Relaxed structures: ZrTiN2

A uniaxial stress strained ZrTiN2 along [001]. Positive strain is tensile. Indices refer to the conventional cell of the ordered crystal (P2/m). On the cubic axes of the simpler crystal in which Ti and Zr aren't told apart, [001] is of the type <332>. The atoms and the rest of the lattice relaxed, so that the only stress is the imposed one.

ZrTiN2 (P2/m), relaxed in PBEsol:
{"group": "P2/m", "cell": {"a": 5.373, "b": 3.105, "c": 10.304, "beta": 99.95}, "sites": [["N", "2m", 0.1149, 0, 0.8671], ["N", "2m", 0.3808, 0, 0.6152], ["N", "2n", 0.136, 0.5, 0.3823], ["N", "2n", 0.3713, 0.5, 0.1362], ["Ti", "1c", 0, 0, 0.5], ["Ti", "1h", 0.5, 0.5, 0.5], ["Ti", "2m", 0.2522, 0, 0.2583], ["Zr", "1b", 0, 0.5, 0], ["Zr", "1d", 0.5, 0, 0], ["Zr", "2n", 0.2466, 0.5, 0.7407]]}

ZrTiN2 (P2/m), -1.2% uniaxial strain along [001], relaxed in PBEsol:
{"group": "P2/m", "cell": {"a": 5.386, "b": 3.118, "c": 10.18, "beta": 99.87}, "sites": [["N", "2m", 0.1149, 0, 0.8671], ["N", "2m", 0.3813, 0, 0.6154], ["N", "2n", 0.1362, 0.5, 0.3823], ["N", "2n", 0.3712, 0.5, 0.136], ["Ti", "1c", 0, 0, 0.5], ["Ti", "1h", 0.5, 0.5, 0.5], ["Ti", "2m", 0.2521, 0, 0.2585], ["Zr", "1b", 0, 0.5, 0], ["Zr", "1d", 0.5, 0, 0], ["Zr", "2n", 0.2465, 0.5, 0.7405]]}

ZrTiN2 (P2/m), +1.2% uniaxial strain along [001], relaxed in PBEsol:
{"group": "P2/m", "cell": {"a": 5.36, "b": 3.093, "c": 10.428, "beta": 100.04}, "sites": [["N", "2m", 0.115, 0, 0.867], ["N", "2m", 0.3803, 0, 0.6151], ["N", "2n", 0.1358, 0.5, 0.3823], ["N", "2n", 0.3714, 0.5, 0.1363], ["Ti", "1c", 0, 0, 0.5], ["Ti", "1h", 0.5, 0.5, 0.5], ["Ti", "2m", 0.2523, 0, 0.2581], ["Zr", "1b", 0, 0.5, 0], ["Zr", "1d", 0.5, 0, 0], ["Zr", "2n", 0.2467, 0.5, 0.7409]]}

ZrTiN2 (P2/m), +2.4% uniaxial strain along [001], relaxed in PBEsol:
{"group": "P2/m", "cell": {"a": 5.348, "b": 3.081, "c": 10.551, "beta": 100.13}, "sites": [["N", "2m", 0.115, 0, 0.8669], ["N", "2m", 0.3799, 0, 0.615], ["N", "2n", 0.1357, 0.5, 0.3823], ["N", "2n", 0.3715, 0.5, 0.1365], ["Ti", "1c", 0, 0, 0.5], ["Ti", "1h", 0.5, 0.5, 0.5], ["Ti", "2m", 0.2524, 0, 0.258], ["Zr", "1b", 0, 0.5, 0], ["Zr", "1d", 0.5, 0, 0], ["Zr", "2n", 0.2468, 0.5, 0.7411]]}

ZrTiN2 (P2/m), +2.4% uniaxial strain along [001], other dimensions held, relaxed in PBEsol:
{"group": "P2/m", "cell": {"a": 5.377, "b": 3.105, "c": 10.551, "beta": 100.19}, "sites": [["N", "2m", 0.1152, 0, 0.867], ["N", "2m", 0.3798, 0, 0.6153], ["N", "2n", 0.1356, 0.5, 0.3822], ["N", "2n", 0.3717, 0.5, 0.1361], ["Ti", "1c", 0, 0, 0.5], ["Ti", "1h", 0.5, 0.5, 0.5], ["Ti", "2m", 0.2525, 0, 0.2579], ["Zr", "1b", 0, 0.5, 0], ["Zr", "1d", 0.5, 0, 0], ["Zr", "2n", 0.2467, 0.5, 0.7411]]}
